Relaxed structures: WMoSe2Te2

In WMoSe2Te2, every W atom was replaced by V, Zr or Sn. Each began in the structure of WMoSe2Te2, and the atoms and the lattice relaxed within its symmetry.

ZrMoSe2Te2 (P3m1), held on the lattice of WMoSe2Te2, relaxed in PBE+D3(BJ) (VASP):
{"group": "P3m1", "cell": {"a": 3.387, "c": 13.207}, "sites": [["Mo", "1a", 0, 0, 0.2459], ["Se", "1a", 0, 0, 0.6048], ["Se", "1b", "1/3", "2/3", 0.124], ["Te", "1a", 0, 0, 0.9016], ["Te", "1b", "1/3", "2/3", 0.3873], ["Zr", "1b", "1/3", "2/3", 0.7363]]}
